Relaxed structures: Sr2MnO3

In Sr2MnO3, a fraction x of the Mn atoms was replaced by Pd. Every composition used one cell of 12 atoms with 2 of these sites, and the atoms and the lattice relaxed.

Sr2MnO3 (started in Immm), spin-polarized, relaxed in GAM (VASP):
{"group": "C2/m", "cell": {"a": 5.402, "b": 12.973, "c": 3.632, "beta": 132.24}, "sites": [["Mn", "2a", 0, 0, 0], ["O", "2d", 0, 0.5, 0.5], ["O", "4g", 0, 0.1561, 0], ["Sr", "4g", 0, 0.3515, 0]]}

Sr2MnO3 (Immm), spin-polarized, relaxed in HSE06 (our DFT code):
{"group": "Immm", "cell": {"a": 3.588, "b": 3.885, "c": 12.664}, "sites": [["Mn", "2a", 0, 0, 0], ["O", "2d", 0, 0.5, 0], ["O", "4i", 0, 0, 0.1541], ["Sr", "4i", 0, 0, 0.3525]]}

Sr4MnPdO6 (C2/m), spin-polarized, relaxed in PBEsol (our DFT code):
{"group": "C2/m", "cell": {"a": 5.252, "b": 12.684, "c": 5.252, "beta": 96.11}, "sites": [["Mn", "2d", 0, 0.5, 0.5], ["O", "4g", 0, 0.1629, 0], ["O", "4h", 0, 0.3478, 0.5], ["O", "4i", 0.2424, 0.5, 0.2638], ["Pd", "2a", 0, 0, 0], ["Sr", "4g", 0, 0.3535, 0], ["Sr", "4h", 0, 0.1481, 0.5]]}

Sr4MnPdO6 (C2/m), spin-polarized, relaxed in GAM (VASP) (doubtful):
{"group": "C2/m", "cell": {"a": 5.415, "b": 13.184, "c": 5.414, "beta": 97.66}, "sites": [["Mn", "2d", 0, 0.5, 0.5], ["O", "4g", 0, 0.1651, 0], ["O", "4h", 0, 0.3455, 0.5], ["O", "4i", 0.2411, 0.5, 0.2651], ["Pd", "2a", 0, 0, 0], ["Sr", "4g", 0, 0.3512, 0], ["Sr", "4h", 0, 0.1499, 0.5]]}

Sr4MnPdO6 (C2/m), spin-polarized, relaxed in HSE06 (our DFT code) (doubtful):
{"group": "C2/m", "cell": {"a": 5.32, "b": 12.921, "c": 5.317, "beta": 98.48}, "sites": [["Mn", "2d", 0, 0.5, 0.5], ["O", "4g", 0, 0.1662, 0], ["O", "4h", 0, 0.35, 0.5], ["O", "4i", 0.2358, 0.5, 0.2761], ["Pd", "2a", 0, 0, 0], ["Sr", "4g", 0, 0.3519, 0], ["Sr", "4h", 0, 0.1494, 0.5]]}

Sr2PdO3 (Immm), relaxed in r2SCAN (our DFT code):
{"group": "Immm", "cell": {"a": 3.533, "b": 4.0, "c": 12.797}, "sites": [["O", "2d", 0, 0.5, 0], ["O", "4i", 0, 0, 0.1602], ["Pd", "2a", 0, 0, 0], ["Sr", "4i", 0, 0, 0.353]]}

Sr2PdO3 (started in Immm), relaxed in GAM (VASP):
{"group": "C2/m", "cell": {"a": 5.455, "b": 13.018, "c": 3.61, "beta": 131.43}, "sites": [["O", "2d", 0, 0.5, 0.5], ["O", "4g", 0, 0.1612, 0], ["Pd", "2a", 0, 0, 0], ["Sr", "4g", 0, 0.3526, 0]]}

Sr2PdO3 (Immm), relaxed in HSE06 (our DFT code):
{"group": "Immm", "cell": {"a": 3.541, "b": 3.984, "c": 12.771}, "sites": [["O", "2d", 0, 0.5, 0], ["O", "4i", 0, 0, 0.1595], ["Pd", "2a", 0, 0, 0], ["Sr", "4i", 0, 0, 0.3526]]}
